Relaxed structures: FeCr2S4

A uniaxial stress strained FeCr2S4 along [110]. Positive strain is tensile. The atoms and the rest of the lattice relaxed, so that the only stress is the imposed one.

FeCr2S4 (Fd-3m), -1.2% uniaxial strain along [110], spin-polarized, relaxed in PBEsol:
{"group": "Imma", "cell": {"a": 6.774, "b": 6.881, "c": 9.73}, "sites": [["Cr", "4a", 0, 0, 0], ["Cr", "4d", 0.25, 0.25, 0.75], ["Fe", "4e", 0, 0.25, 0.3732], ["S", "8h", 0, 0.0132, 0.7579], ["S", "8i", 0.2373, 0.25, 0.9923]]}

FeCr2S4 (Fd-3m), +1.2% uniaxial strain along [110], spin-polarized, relaxed in PBEsol:
{"group": "Imma", "cell": {"a": 6.832, "b": 6.938, "c": 9.659}, "sites": [["Cr", "4a", 0, 0, 0], ["Cr", "4c", 0.25, 0.25, 0.25], ["Fe", "4e", 0, 0.25, 0.6269], ["S", "8h", 0, 0.0153, 0.2438], ["S", "8i", 0.2352, 0.25, 0.0061]]}

FeCr2S4 (Fd-3m), +2.4% uniaxial strain along [110], spin-polarized, relaxed in PBEsol:
{"group": "Imma", "cell": {"a": 6.808, "b": 7.02, "c": 9.619}, "sites": [["Cr", "4a", 0, 0, 0], ["Cr", "4c", 0.25, 0.25, 0.25], ["Fe", "4e", 0, 0.25, 0.6288], ["S", "8h", 0, 0.0167, 0.2446], ["S", "8i", 0.2345, 0.25, 0.0051]]}

FeCr2S4 (Fd-3m), +2.4% uniaxial strain along [110], other dimensions held, spin-polarized, relaxed in PBEsol:
{"group": "Imma", "cell": {"a": 6.856, "b": 7.02, "c": 9.696}, "sites": [["Cr", "4a", 0, 0, 0], ["Cr", "4c", 0.25, 0.25, 0.25], ["Fe", "4e", 0, 0.25, 0.6278], ["S", "8h", 0, 0.0165, 0.2438], ["S", "8i", 0.2343, 0.25, 0.0059]]}
